KCN5O2 (Cc)

KCN5O2 was modelled from RbCN5O2 (Cc) by replacing Rb by K.

Method
We optimised the atoms and lattice with plane-wave HSE06 in VASP, keeping the symmetry. We then ran G0W0@PBE (VASP) on the result. For comparison we relaxed it with r2SCAN (VASP) and the machine-learned potential SevenNet-0.

Computing times, on virtual CPUs of a shared Intel Xeon server
Method | k-points | One run
HSE06 (VASP) | 3×3×2 | 9.5 min on 16 CPUs
r2SCAN (VASP) | 4×4×3 | 4.2 min on 2 CPUs
TASK (VASP) | 4×4×3 | 18 min on 2 CPUs
HSE03 (VASP) | 3×3×2 | 4 min on 16 CPUs
G0W0@PBE (VASP) | 3×3×2 | 22 min on 16 CPUs
evGW0@PBEsol (VASP) | 3×3×1 | 8.4 min on 16 CPUs
SevenNet-0 | n/a | under 1 s on 1 CPU
One run is the wall time to compute the 18-atom cell from scratch, at fixed geometry with those k-points, plus any analysis of its bands, orbitals and charges, which differs between methods. Semilocal runs correct the energies, forces and stresses of HSE06 (VASP) for a coarse k-mesh, and a single run's time leaves them out.

The G0W0@PBE gap is rough, as its basis and k-mesh aren't fully converged. The formation energy's elemental references include diamond-cubic C. The HSE06 k-mesh is coarse, which can put its gap about 0.05 eV off.

Properties
Method | Band gap (eV) | Formation energy (eV/atom) | Volume per atom (Å³) | Bulk modulus (GPa)
HSE06 | 4.33 | −0.122 | 14.68 | n/a
G0W0@PBE | 6.36 | n/a | n/a | n/a
r2SCAN | 3.10 | −0.173 | 13.81 | n/a
SevenNet-0 | n/a | −0.206 | 15.78 | 10

In HSE06 the gap is direct. The self-consistent evGW0@PBEsol in the program VASP gives a band gap of 6.85 eV.

Stability
At 0 K, SevenNet-0 finds a vibration that is very soft or unstable.

Structure
data_KCN5O2
_symmetry_space_group_name_H-M 'Cc'
_symmetry_Int_Tables_number 9
_cell_length_a 11.574
_cell_length_b 5.211
_cell_length_c 8.794
_cell_angle_alpha 90
_cell_angle_beta 94.86
_cell_angle_gamma 90
loop_
_atom_site_label
_atom_site_fract_x
_atom_site_fract_y
_atom_site_fract_z
C1 0.2491 0.7309 0.2786
N1 0.1396 0.4878 0.1469
N2 0.138 0.6933 0.2345
N3 0.2474 0.4087 0.1399
N4 0.2898 0.0661 0.8771
N5 0.3191 0.5596 0.2232
O1 0.2189 0.0836 0.422
O2 0.3947 0.0522 0.9112
K1 0.4986 0.4238 0.4975

C has 3 N at 1.33 to 1.42 Å.